Relaxed structures from a DFT study of Er on In's site in ZnInGaO4 (R3m); ordered model, neutral

They can include metastable forms, forms that only their symmetry keeps from distorting, and reference structures, such as a clean host or a free molecule. Many lattices were held, and may come from another functional.

A supercell with the defect (1 Er, 9 Ga, 8 In, 36 O and 9 Zn atoms), relaxed in r2SCAN:
63
Lattice="-4.9757 -8.6182 0 -9.9514 0 0 3.3171 -3.8303 -8.603" pbc="T T T"
Zn -8.291 -12.444 -8.598
Zn -9.947 -9.576 -8.599
Zn -8.291 -6.699 -8.596
Zn 0.004 -3.831 -8.596
O -4.975 -10.529 -8.056
O -6.63 -7.662 -8.056
O -3.311 -7.656 -8.058
O -0.007 -7.655 -8.052
O -1.657 -4.797 -8.053
O -1.661 -10.559 -8.032
O -8.287 -10.53 -8.046
O -4.999 -4.776 -8.032
O 1.685 -4.773 -8.025
Ga -11.611 -10.513 -6.078
Ga -8.29 -10.533 -6.076
Ga -4.977 -10.533 -6.082
O -9.944 -9.573 -6.117
O -6.633 -9.577 -6.087
O -3.327 -9.573 -6.111
Ga -9.953 -7.662 -6.073
Ga -6.633 -7.665 -6.082
Ga -3.317 -7.662 -6.08
O -8.294 -6.716 -6.116
O -4.977 -6.716 -6.11
O -1.66 -6.706 -6.079
Ga -8.312 -4.8 -6.071
Ga -4.957 -4.801 -6.078
Ga -1.659 -4.791 -6.073
O -3.309 -3.828 -6.117
O -0.01 -3.827 -6.117
O -6.635 -3.833 -5.91
O -11.605 -10.43 -4.14
O -9.947 -7.666 -4.116
O -6.638 -7.654 -4.125
O -3.319 -7.663 -4.122
O -8.385 -4.842 -4.135
O -4.883 -4.837 -4.14
O -1.66 -4.784 -4.116
O -3.322 -1.92 -4.124
O 0.005 -1.924 -4.125
Er -6.633 -3.831 -3.198
In -6.634 -9.577 -3.069
In -11.611 -6.705 -3.052
In -13.273 -9.564 -3.038
In -9.942 -9.561 -3.023
In -8.3 -6.719 -3.022
In -4.966 -6.714 -3.038
In -9.968 -3.83 -3.022
In -3.298 -3.831 -3.023
O -11.612 -8.612 -1.967
O -8.276 -8.626 -1.97
O -4.982 -8.623 -1.992
O -9.958 -5.751 -1.976
O -6.629 -5.754 -1.993
O -3.311 -5.753 -1.967
O -8.297 -2.866 -1.993
O -4.966 -2.869 -2.003
O -1.656 -2.856 -1.97
Zn -4.975 -8.617 -0.037
Zn -9.951 -5.745 -0.009
Zn -6.633 -5.744 -0.024
Zn -8.292 -2.871 -0.024
Zn -4.974 -2.871 -0.035

A supercell with the defect (1 Er, 25 Ga, 24 In, 100 O and 25 Zn atoms), relaxed in r2SCAN:
175
Lattice="-8.2929 -4.7879 8.603 0 9.5758 8.603 -8.2929 4.7879 -8.603" pbc="T T T"
Ga -9.973 3.818 -6.069
Ga -6.613 3.818 -6.069
Ga -8.293 6.727 -6.069
O -8.293 4.788 -5.895
O -10.049 3.774 -4.133
O -6.537 3.774 -4.133
O -8.293 6.815 -4.133
Er -8.293 4.788 -3.201
In -13.273 1.912 -3.039
In -9.964 1.893 -3.028
In -6.622 1.893 -3.028
In -3.313 1.912 -3.039
In -11.636 4.788 -3.028
In -4.951 4.788 -3.028
In -9.965 7.682 -3.028
In -6.622 7.682 -3.028
In -8.293 10.539 -3.039
O -11.622 2.866 -1.972
O -8.293 2.859 -2.002
O -4.964 2.866 -1.972
O -9.963 5.752 -2.002
O -6.623 5.752 -2.002
O -8.293 8.632 -1.972
Zn -13.271 -0.001 0
Zn -3.316 -0.001 0
Zn -11.611 2.872 -0.003
Zn -8.293 2.871 -0.034
Zn -4.975 2.872 -0.003
Zn -1.657 2.872 0
Zn -9.953 5.746 -0.034
Zn -6.633 5.746 -0.034
Zn -8.293 8.619 -0.003
Zn -6.635 11.493 0
O -8.293 4.788 0.542
O -13.269 1.915 0.554
O -9.949 1.913 0.55
O -6.638 1.914 0.55
O -3.317 1.915 0.554
O -11.61 4.791 0.55
O -4.976 4.792 0.55
O -9.955 7.658 0.55
O -6.631 7.658 0.55
O -8.293 10.534 0.554
Ga -11.605 -0.959 2.531
Ga -8.293 -0.96 2.526
Ga -4.981 -0.959 2.531
O -13.256 0.006 2.497
O -9.949 0 2.505
O -6.637 0 2.505
O -3.33 0.006 2.497
Ga -13.263 1.919 2.528
Ga -9.948 1.916 2.522
Ga -6.638 1.916 2.522
Ga -3.324 1.919 2.528
O -14.916 2.881 2.497
O -11.605 2.876 2.506
O -8.293 2.874 2.508
O -4.981 2.876 2.506
O -1.671 2.881 2.497
Ga -14.926 4.793 2.531
Ga -11.608 4.791 2.522
Ga -8.293 4.788 2.514
Ga -4.978 4.791 2.522
Ga -1.66 4.793 2.531
O -13.267 5.748 2.505
O -9.95 5.744 2.508
O -6.636 5.744 2.508
O -3.319 5.748 2.505
Ga -13.271 7.662 2.526
Ga -9.953 7.657 2.522
Ga -6.633 7.657 2.522
Ga -3.315 7.662 2.526
O -11.612 8.616 2.505
O -8.293 8.612 2.505
O -4.975 8.616 2.505
Ga -11.613 10.529 2.531
Ga -8.293 10.526 2.528
Ga -4.973 10.529 2.531
O -9.953 11.477 2.497
O -6.633 11.477 2.497
O -11.595 -0.959 4.487
O -8.293 -0.957 4.481
O -4.991 -0.959 4.487
O -13.267 1.916 4.482
O -9.951 1.913 4.477
O -6.636 1.913 4.477
O -3.319 1.916 4.482
O -14.921 4.802 4.487
O -11.611 4.79 4.477
O -8.293 4.788 4.473
O -4.975 4.79 4.477
O -1.665 4.802 4.487
O -13.268 7.66 4.481
O -9.954 7.66 4.477
O -6.632 7.66 4.477
O -3.318 7.66 4.481
O -11.619 10.521 4.487
O -8.293 10.532 4.482
O -4.967 10.521 4.487
In -8.293 2.874 5.547
In -9.95 5.744 5.547
In -6.636 5.744 5.547
In -8.293 -2.871 5.55
In -9.945 0 5.56
In -6.641 0 5.56
In -11.606 2.875 5.55
In -4.98 2.875 5.55
In -13.265 5.751 5.56
In -3.321 5.751 5.56
In -14.926 8.617 5.55
In -11.613 8.612 5.56
In -8.293 8.613 5.55
In -4.973 8.612 5.56
In -1.66 8.617 5.55
O -9.943 -1.918 6.628
O -6.643 -1.917 6.628
O -11.595 0.964 6.624
O -8.293 0.963 6.619
O -4.991 0.964 6.624
O -13.255 3.84 6.624
O -9.949 3.832 6.614
O -6.638 3.832 6.614
O -3.331 3.84 6.624
O -14.925 6.711 6.628
O -11.605 6.7 6.619
O -8.293 6.699 6.614
O -4.981 6.7 6.619
O -1.661 6.711 6.628
O -13.275 9.57 6.628
O -9.953 9.559 6.624
O -6.633 9.559 6.624
O -3.311 9.57 6.628
Zn -6.636 -1.916 8.603
Zn -11.606 0.959 8.598
Zn -8.293 0.962 8.592
Zn -4.98 0.959 8.598
Zn -13.265 3.833 8.598
Zn -9.949 3.832 8.586
Zn -6.637 3.832 8.586
Zn -3.321 3.833 8.598
Zn -11.607 6.701 8.592
Zn -8.293 6.7 8.586
Zn -4.98 6.701 8.592
Zn -1.658 6.705 8.603
Zn -9.952 9.571 8.598
Zn -6.634 9.571 8.598
O -8.293 -2.902 9.184
O -9.946 0.001 9.158
O -6.64 0.001 9.158
O -11.604 2.876 9.157
O -8.293 2.876 9.16
O -4.982 2.876 9.157
O -13.265 5.749 9.158
O -9.949 5.744 9.16
O -6.637 5.744 9.16
O -3.321 5.749 9.158
O -14.953 8.633 9.184
O -11.612 8.613 9.158
O -8.293 8.611 9.157
O -4.975 8.613 9.158
O -1.634 8.632 9.184
O -8.293 0.959 11.118
Ga -8.293 2.873 11.131
O -9.95 3.831 11.121
O -6.636 3.831 11.121
Ga -9.951 5.745 11.131
Ga -6.635 5.745 11.131
O -11.609 6.702 11.118
O -8.293 6.702 11.121
O -4.977 6.702 11.118
O -8.293 2.872 13.087
O -9.952 5.746 13.087
O -6.634 5.746 13.087
O -8.293 4.788 15.212
Zn -8.293 4.788 17.166

A supercell with the defect (1 Er, 9 Ga, 8 In, 36 O and 9 Zn atoms), relaxed in HSE06:
63
Lattice="-4.9688 -8.6062 0 -9.9376 0 0 3.3125 -3.825 -8.6122" pbc="T T T"
O -4.97 -10.516 -8.056
O -6.624 -7.65 -8.056
O -3.308 -7.646 -8.06
O -0.007 -7.645 -8.053
O -1.656 -4.788 -8.053
O -8.278 -10.516 -8.047
O -1.659 -10.542 -8.032
O -4.991 -4.77 -8.032
O 1.678 -4.767 -8.026
Ga -11.596 -10.498 -6.08
Ga -8.28 -10.518 -6.079
Ga -4.973 -10.518 -6.084
O -9.931 -9.559 -6.113
O -6.626 -9.563 -6.088
O -3.325 -9.559 -6.109
Ga -9.941 -7.651 -6.076
Ga -6.626 -7.654 -6.084
Ga -3.314 -7.651 -6.084
O -8.284 -6.707 -6.112
O -4.971 -6.707 -6.109
O -1.659 -6.696 -6.082
Ga -8.302 -4.794 -6.074
Ga -4.952 -4.794 -6.08
Ga -1.659 -4.784 -6.076
O -3.306 -3.822 -6.114
O -0.012 -3.821 -6.113
O -6.628 -3.827 -5.922
O -11.592 -10.419 -4.142
O -9.936 -7.654 -4.118
O -3.316 -7.652 -4.124
O -6.629 -7.646 -4.126
O -8.371 -4.833 -4.137
O -4.881 -4.829 -4.142
O -1.659 -4.779 -4.118
O -3.317 -1.916 -4.126
O 0.001 -1.919 -4.127
Er -6.626 -3.826 -3.194
In -6.626 -9.563 -3.075
In -11.596 -6.696 -3.058
In -13.256 -9.55 -3.048
In -9.929 -9.548 -3.035
In -8.29 -6.709 -3.034
In -4.961 -6.705 -3.048
In -9.955 -3.825 -3.034
In -3.295 -3.826 -3.035
O -11.596 -8.6 -1.982
O -8.268 -8.613 -1.986
O -4.975 -8.61 -2.003
O -6.621 -5.753 -2.004
O -9.945 -5.742 -1.99
O -3.308 -5.743 -1.982
O -8.293 -2.859 -2.005
O -4.954 -2.862 -2.014
O -1.655 -2.854 -1.986
Zn -11.593 -8.602 -0.003
Zn -4.97 -8.606 -0.038
Zn -9.939 -5.737 -0.015
Zn -6.625 -5.738 -0.027
Zn -3.31 -5.737 -0.003
Zn -8.283 -2.867 -0.027
Zn -4.967 -2.867 -0.038
Zn -1.656 -2.865 -0.001
Zn -3.31 0 -0.001

A supercell with the defect (1 Er, 9 Ga, 8 In, 36 O and 9 Zn atoms), relaxed in PBEsol:
63
Lattice="-4.9748 -8.6167 0 -9.9497 0 0 3.3166 -3.8296 -8.5971" pbc="T T T"
Zn -8.291 -12.442 -8.591
Zn -9.947 -9.573 -8.591
Zn -8.291 -6.697 -8.587
Zn 0.003 -3.829 -8.588
O -4.974 -10.525 -8.054
O -6.629 -7.66 -8.054
O -3.311 -7.654 -8.053
O -0.011 -7.651 -8.05
O -1.658 -4.799 -8.051
O -1.663 -10.559 -8.028
O -8.286 -10.527 -8.043
O -5.003 -4.776 -8.028
O 1.686 -4.769 -8.018
Ga -11.611 -10.508 -6.074
Ga -8.289 -10.531 -6.071
Ga -4.978 -10.53 -6.078
O -9.943 -9.571 -6.118
O -6.633 -9.575 -6.081
O -3.329 -9.571 -6.108
Ga -9.954 -7.661 -6.068
Ga -6.633 -7.663 -6.078
Ga -3.318 -7.661 -6.076
O -8.294 -6.717 -6.117
O -4.978 -6.716 -6.107
O -1.661 -6.705 -6.071
Ga -8.314 -4.8 -6.066
Ga -4.956 -4.802 -6.074
Ga -1.661 -4.791 -6.068
O -3.309 -3.827 -6.119
O -0.013 -3.825 -6.118
O -6.635 -3.832 -5.877
O -11.604 -10.422 -4.137
O -9.945 -7.666 -4.11
O -6.639 -7.651 -4.119
O -3.322 -7.663 -4.116
O -8.391 -4.844 -4.132
O -4.878 -4.838 -4.137
O -1.662 -4.781 -4.11
O -3.325 -1.92 -4.118
O 0.004 -1.925 -4.119
Er -6.634 -3.831 -3.223
In -6.635 -9.575 -3.068
In -11.611 -6.704 -3.05
In -13.271 -9.564 -3.033
In -9.942 -9.56 -3.015
In -8.299 -6.717 -3.015
In -4.968 -6.712 -3.033
In -9.967 -3.829 -3.015
In -3.3 -3.83 -3.015
O -11.612 -8.61 -1.963
O -8.274 -8.626 -1.965
O -4.983 -8.622 -1.991
O -3.312 -5.752 -1.964
O -9.958 -5.75 -1.974
O -6.63 -5.741 -1.996
O -8.287 -2.872 -1.996
O -4.976 -2.875 -2.007
O -1.658 -2.853 -1.965
Zn -4.976 -8.616 -0.039
Zn -9.951 -5.743 -0.01
Zn -6.633 -5.741 -0.029
Zn -8.289 -2.871 -0.029
Zn -4.976 -2.872 -0.043
